Hexagonal RePt5 from first principles

RePt5 was derived from MoNi5 (P-62m) by replacing Ni by Pt, then replacing Mo by Re.

r2SCAN: meta-GGA DFT (VASP), gave the structure
PET-OMAD-S: machine-learned potential, relaxed for itself
r2SCAN-L: meta-GGA DFT (VASP), relaxed for itself

Computing times, on virtual CPUs of a shared Intel Xeon server
Method | k-points | One run
r2SCAN (VASP) | 9×9×8 | not given
r2SCAN (GPAW) | 9×9×8 | 83 s on 8 CPUs
SCAN (VASP) | 9×9×8 | not given
r2SCAN-L (VASP) | 9×9×8 | not given
PET-OMAD-S | n/a | under 1 s on 1 CPU
One run is the wall time to compute the 6-atom cell from scratch, at fixed geometry with those k-points, plus any analysis of its bands, orbitals and charges, which differs between methods.

r2SCAN-L is an orbital-free form of r2SCAN, which takes the density's Laplacian in place of the kinetic energy density. The density of states is a broadened average over interpolated bands, and can be 20% or more from the value at the Fermi level itself.

The crystal is hexagonal, P-62m (No. 189), with a = 4.774 Å, c = 4.611 Å. Its sites are Pt 2c (1/3, 2/3, 0), 3g (0, 0.6762, 1/2); Re 1a (0, 0, 0).

At 0 K, PET-OMAD-S finds no imaginary vibration in a supercell of 48 atoms.

Property | Method and value
Formation energy (eV/atom) | r2SCAN gives −0.002, PET-OMAD-S gives −0.058, r2SCAN-L gives 0.014
Volume per atom (Å³) | r2SCAN gives 15.17, PET-OMAD-S gives 14.84, r2SCAN-L gives 15.48
Bulk modulus (GPa) | PET-OMAD-S gives 285
Density of states at E_F (states/eV per atom) | r2SCAN gives 1.19, r2SCAN-L gives 1.28

It has no band gap in r2SCAN, and the states at the Fermi level are mainly Pt d. The hybrid HSE06 in the program VASP has no result, as it failed a test of convergence.